Relaxed structures: Li2TaNbO6

In Li2TaNbO6, every Ta atom was replaced by V, Sb or Bi. Each began in the structure of Li2TaNbO6, and the atoms and the lattice relaxed within its symmetry.

Li2SbNbO6 (R3), relaxed in PBE:
{"group": "R3", "cell": {"a": 5.187, "c": 13.824}, "sites": [["Li", "3a", 0, 0, 0.2706], ["Li", "3a", 0, 0, 0.7802], ["Nb", "3a", 0, 0, 0.9941], ["O", "9b", 0.0452, 0.7, 0.5675], ["O", "9b", 0.046, 0.3416, 0.0678], ["Sb", "3a", 0, 0, 0.4929]]}

Li2BiNbO6 (R3), held on the lattice of Li2TaNbO6, relaxed in PBE:
{"group": "R3", "cell": {"a": 5.19, "c": 13.965}, "sites": [["Bi", "3a", 0, 0, 0.5035], ["Li", "3a", 0, 0, 0.2151], ["Li", "3a", 0, 0, 0.7217], ["Nb", "3a", 0, 0, 0.0036], ["O", "9b", 0.0018, 0.7018, 0.1003], ["O", "9b", 0.0044, 0.36, 0.2706]]}
